Relaxed structures: ZrMoSi

One point defect at a time was put into ZrMoSi: Si vacancy; Zr vacancy; Mo vacancy. The perfect cell has 24 atoms. Its lattice was held, and the atoms relaxed.

A neutral Si vacancy in ZrMoSi (Fmmm), 24-atom cell, relaxed in PBE (Quantum ESPRESSO):
{"group": "I222", "cell": {"a": 8.44, "b": 9.083, "c": 10.35}, "sites": [["Mo", "8k", 0.2459, 0.4034, 0.8715], ["Mo", "8k", 0.2484, 0.094, 0.875], ["Si", "2a", 0, 0, 0], ["Si", "2b", 0, 0.5, 0.5], ["Si", "2d", 0, 0.5, 0], ["Si", "4i", 0, 0, 0.2521], ["Si", "4j", 0, 0.5, 0.2546], ["Zr", "8k", 0.0851, 0.2389, 0.6192], ["Zr", "8k", 0.0921, 0.2514, 0.125]]}

A neutral Zr vacancy in ZrMoSi (Fmmm), 24-atom cell, relaxed in PBE (Quantum ESPRESSO):
{"group": "Imm2", "cell": {"a": 9.083, "b": 10.35, "c": 8.44}, "sites": [["Mo", "4c", 0.1394, 0, 0.993], ["Mo", "4c", 0.1551, 0.5, 0.993], ["Mo", "8e", 0.1647, 0.2419, 0.493], ["Si", "8e", 0.2435, 0.3804, 0.7334], ["Si", "8e", 0.2435, 0.3804, 0.2526], ["Zr", "2a", 0, 0, 0.3327], ["Zr", "2a", 0, 0, 0.6534], ["Zr", "2b", 0, 0.5, 0.4931], ["Zr", "4d", 0, 0.2552, 0.8216], ["Zr", "4d", 0, 0.2552, 0.1645]]}

A neutral Mo vacancy in ZrMoSi (Fmmm), 24-atom cell, relaxed in PBE (Quantum ESPRESSO):
{"group": "Imm2", "cell": {"a": 8.44, "b": 10.35, "c": 9.083}, "sites": [["Mo", "2a", 0, 0, 0.1581], ["Mo", "2a", 0, 0, 0.8399], ["Mo", "2b", 0, 0.5, 0.841], ["Mo", "4d", 0, 0.2468, 0.3523], ["Mo", "4d", 0, 0.2491, 0.6611], ["Si", "8e", 0.243, 0.3755, 0.2467], ["Si", "8e", 0.249, 0.126, 0.2504], ["Zr", "4c", 0.1615, 0, 0.4985], ["Zr", "4c", 0.1618, 0.5, 0.5022], ["Zr", "8e", 0.1585, 0.2481, 0.9964]]}
